Relaxed structures: NaBiS2

The Na and Bi atoms of NaBiS2 were arranged in different patterns on the sites that they share. All patterns used one cell of 16 atoms with 8 of these sites, and the atoms and the lattice relaxed.

NaBiS2 (Fddd), relaxed in PBEsol (VASP):
{"group": "Fddd", "origin": 2, "cell": {"a": 7.944, "b": 7.949, "c": 11.611}, "sites": [["Bi", "8a", 0.125, 0.125, 0.125], ["Na", "8b", 0.125, 0.125, 0.625], ["S", "16g", 0.125, 0.125, 0.3661]]}

NaBiS2 (Pmmn), relaxed in PBEsol (VASP):
{"group": "Pmmn", "origin": 2, "cell": {"a": 3.998, "b": 5.624, "c": 8.294}, "sites": [["Bi", "2a", 0.25, 0.25, 0.8607], ["Na", "2a", 0.25, 0.25, 0.3795], ["S", "2b", 0.25, 0.75, 0.3616], ["S", "2b", 0.25, 0.75, 0.8826]]}

NaBiS2 (Cmmm), relaxed in PBEsol (VASP):
{"group": "Cmmm", "cell": {"a": 8.094, "b": 11.338, "c": 8.137}, "sites": [["Bi", "4f", 0.25, 0.25, 0.5], ["Bi", "4k", 0, 0, 0.2376], ["Na", "4e", 0.25, 0.25, 0], ["Na", "4l", 0, 0.5, 0.2405], ["S", "4g", 0.236, 0, 0], ["S", "4h", 0.249, 0.5, 0.5], ["S", "8n", 0, 0.247, 0.2604]]}
